Relaxed structures: InGa2As3

In InGa2As3, a fraction x of the Ga atoms was replaced by Al. Every composition used one cell of 12 atoms with 4 of these sites, and the atoms and the lattice relaxed.

In2AlGa3As6 (C2), relaxed in PBEsol:
{"group": "C2", "cell": {"a": 5.794, "b": 17.468, "c": 5.793, "beta": 90.05}, "sites": [["Al", "2b", 0, 0.3297, 0.5], ["As", "4c", 0.2498, 0.9078, 0.7504], ["As", "4c", 0.2499, 0.092, 0.2505], ["As", "4c", 0.25, 0.2501, 0.75], ["Ga", "2a", 0, 0.1706, 0], ["Ga", "2a", 0, 0.8292, 0], ["Ga", "2b", 0, 0.6707, 0.5], ["In", "2a", 0, 0.5002, 0], ["In", "2b", 0, 0.9999, 0.5]]}

In2Al3GaAs6 (C2), relaxed in PBEsol:
{"group": "C2", "cell": {"a": 5.802, "b": 17.444, "c": 5.802, "beta": 90.05}, "sites": [["Al", "2a", 0, 0.1705, 0], ["Al", "2a", 0, 0.8296, 0], ["Al", "2b", 0, 0.3296, 0.5], ["As", "4c", 0.2498, 0.4077, 0.2495], ["As", "4c", 0.2499, 0.092, 0.2502], ["As", "4c", 0.25, 0.7501, 0.25], ["Ga", "2b", 0, 0.6706, 0.5], ["In", "2a", 0, 0.5002, 0], ["In", "2b", 0, 0.9999, 0.5]]}
